Relaxed structures: Ge2N2O

In Ge2N2O, a fraction x of the Ge atoms was replaced by Si. Every composition used one cell of 10 atoms with 4 of these sites, and the atoms and the lattice relaxed.

Ge2N2O (Cc), relaxed in r2SCAN:
{"group": "Cc", "cell": {"a": 9.838, "b": 5.405, "c": 5.899, "beta": 122.33}, "sites": [["Ge", "4a", 0.0002, 0.0728, 0], ["Ge", "4a", 0.1723, 0.4168, 0.4909], ["N", "4a", 0.0807, 0.3833, 0.1258], ["N", "4a", 0.3809, 0.4797, 0.1395], ["O", "4a", 0.1699, 0.1239, 0.6236]]}

Ge2N2O (Cc), relaxed in r2SCAN+D3(BJ)-ATM:
{"group": "Cc", "cell": {"a": 9.799, "b": 5.389, "c": 5.892, "beta": 122.39}, "sites": [["Ge", "4a", 0.0003, 0.0734, 0], ["Ge", "4a", 0.172, 0.4164, 0.4912], ["N", "4a", 0.0794, 0.3849, 0.1256], ["N", "4a", 0.3808, 0.4778, 0.1391], ["O", "4a", 0.1714, 0.1219, 0.6239]]}

SiGe3N4O2 (P1), relaxed in r2SCAN:
10
Lattice="4.8536 -2.6653 0.0191 4.8645 2.6851 -0.0296 -3.1155 -0.0514 4.8945" pbc="T T T"
Si 4.861 -2.303 0.025
O 1.116 -0.696 0.587
N 5.309 -0.728 0.598
N 8.172 0.012 0.659
Ge 5.032 -0.464 2.398
Ge 3.324 2.307 2.424
N 3.66 0.598 2.993
O -0.257 0.648 3.118
N 6.576 0.136 3.181
Ge 3.432 0.382 4.806

SiGe3N4O2 (P1), relaxed in PBEsol:
10
Lattice="4.8685 -2.67 0.0201 4.8799 2.6907 -0.0286 -3.1242 -0.0517 4.902" pbc="T T T"
Si 4.877 -2.309 0.024
O 1.123 -0.695 0.597
N 5.321 -0.726 0.596
N 8.198 0.011 0.659
Ge 5.048 -0.466 2.401
Ge 3.337 2.315 2.429
N 3.668 0.597 2.995
O -0.252 0.647 3.136
N 6.597 0.14 3.183
Ge 3.444 0.383 4.812

SiGe3N4O2 (P1), relaxed in r2SCAN+D3(BJ)-ATM:
10
Lattice="4.836 -2.6571 0.0128 4.848 2.6788 -0.0349 -3.1105 -0.051 4.8893" pbc="T T T"
Si 4.844 -2.292 0.018
O 1.123 -0.684 0.587
N 5.279 -0.717 0.59
N 8.144 0.006 0.646
Ge 5.009 -0.463 2.389
Ge 3.311 2.3 2.416
N 3.632 0.59 2.982
O -0.247 0.637 3.115
N 6.55 0.145 3.166
Ge 3.411 0.384 4.794

SiGeN2O (P1), relaxed in r2SCAN:
10
Lattice="4.7947 -2.6532 0.0571 4.7785 2.6234 -0.052 -3.0614 -0.0915 4.8359" pbc="T T T"
Si 4.786 -2.283 0.065
O 1.165 -0.627 0.56
N 5.181 -0.71 0.689
N 8.037 -0.107 0.658
Si 4.96 -0.528 2.412
Ge 3.262 2.188 2.375
N 3.682 0.509 2.963
O -0.243 0.671 2.996
N 6.438 0.028 3.138
Ge 3.376 0.302 4.772

SiGeN2O (P1), relaxed in PBEsol:
10
Lattice="4.8092 -2.6589 0.0568 4.7935 2.63 -0.0525 -3.0713 -0.0921 4.8435" pbc="T T T"
Si 4.801 -2.289 0.064
O 1.176 -0.623 0.568
N 5.194 -0.71 0.687
N 8.061 -0.111 0.655
Si 4.974 -0.53 2.414
Ge 3.272 2.195 2.379
N 3.688 0.508 2.964
O -0.24 0.671 3.01
N 6.456 0.032 3.138
Ge 3.386 0.302 4.777

SiGeN2O (P1), relaxed in r2SCAN+D3(BJ)-ATM:
10
Lattice="4.7758 -2.6447 0.0501 4.7603 2.6159 -0.0581 -3.0561 -0.0908 4.8316" pbc="T T T"
Si 4.768 -2.272 0.058
O 1.174 -0.615 0.558
N 8.006 -0.116 0.644
N 5.149 -0.7 0.68
Si 4.935 -0.527 2.402
Ge 3.247 2.18 2.367
N 3.651 0.5 2.952
O -0.233 0.66 2.992
N 6.409 0.038 3.122
Ge 3.353 0.303 4.761

Si3GeN4O2 (P1), relaxed in r2SCAN:
10
Lattice="4.7153 -2.5869 0.0435 4.7201 2.5957 -0.013 -3.0043 -0.0549 4.7704" pbc="T T T"
Si 4.704 -2.186 0.048
O 1.135 -0.673 0.492
N 5.168 -0.638 0.678
N 7.877 -0.015 0.653
Si 4.893 -0.48 2.406
Ge 3.221 2.17 2.38
O -0.168 0.616 2.944
N 3.597 0.499 3.026
N 6.343 0.14 3.107
Si 3.345 0.382 4.757

Si3GeN4O2 (P1), relaxed in PBEsol:
10
Lattice="4.7311 -2.5947 0.0426 4.7352 2.6022 -0.0145 -3.0154 -0.0551 4.7782" pbc="T T T"
Si 4.72 -2.194 0.048
O 1.143 -0.673 0.497
N 7.902 -0.021 0.649
N 5.183 -0.639 0.676
Si 4.907 -0.483 2.408
Ge 3.23 2.177 2.384
N 3.605 0.499 3.027
O -0.165 0.614 2.955
N 6.361 0.145 3.106
Si 3.354 0.382 4.761

Si3GeN4O2 (P1), relaxed in r2SCAN+D3(BJ)-ATM:
10
Lattice="4.6976 -2.5788 0.0373 4.7029 2.5883 -0.0183 -2.999 -0.0543 4.7655" pbc="T T T"
Si 4.687 -2.176 0.041
O 1.143 -0.662 0.491
N 7.848 -0.023 0.641
N 5.138 -0.628 0.67
Si 4.869 -0.479 2.397
Ge 3.207 2.162 2.373
O -0.16 0.606 2.941
N 3.57 0.491 3.016
N 6.315 0.149 3.091
Si 3.324 0.383 4.745

Si2N2O (Cc), relaxed in r2SCAN:
{"group": "Cc", "cell": {"a": 9.316, "b": 5.136, "c": 5.547, "beta": 122.23}, "sites": [["N", "4a", 0.0848, 0.3779, 0.1271], ["N", "4a", 0.3813, 0.4852, 0.1418], ["O", "4a", 0.1626, 0.1293, 0.6147], ["Si", "4a", 0.0015, 0.0708, 0.0026], ["Si", "4a", 0.1736, 0.4156, 0.4936]]}

Si2N2O (Cc), relaxed in PBEsol:
{"group": "Cc", "cell": {"a": 9.356, "b": 5.152, "c": 5.558, "beta": 122.26}, "sites": [["N", "4a", 0.0848, 0.3777, 0.1267], ["N", "4a", 0.381, 0.4848, 0.1411], ["O", "4a", 0.163, 0.1295, 0.6161], ["Si", "4a", 0.0016, 0.0704, 0.0026], ["Si", "4a", 0.1735, 0.4159, 0.4932]]}

Si2N2O (Cc), relaxed in r2SCAN+D3(BJ)-ATM:
{"group": "Cc", "cell": {"a": 9.288, "b": 5.121, "c": 5.539, "beta": 122.25}, "sites": [["N", "4a", 0.084, 0.3791, 0.1271], ["N", "4a", 0.3812, 0.4838, 0.1414], ["O", "4a", 0.1637, 0.128, 0.6151], ["Si", "4a", 0.0016, 0.0712, 0.0025], ["Si", "4a", 0.1734, 0.4155, 0.4937]]}
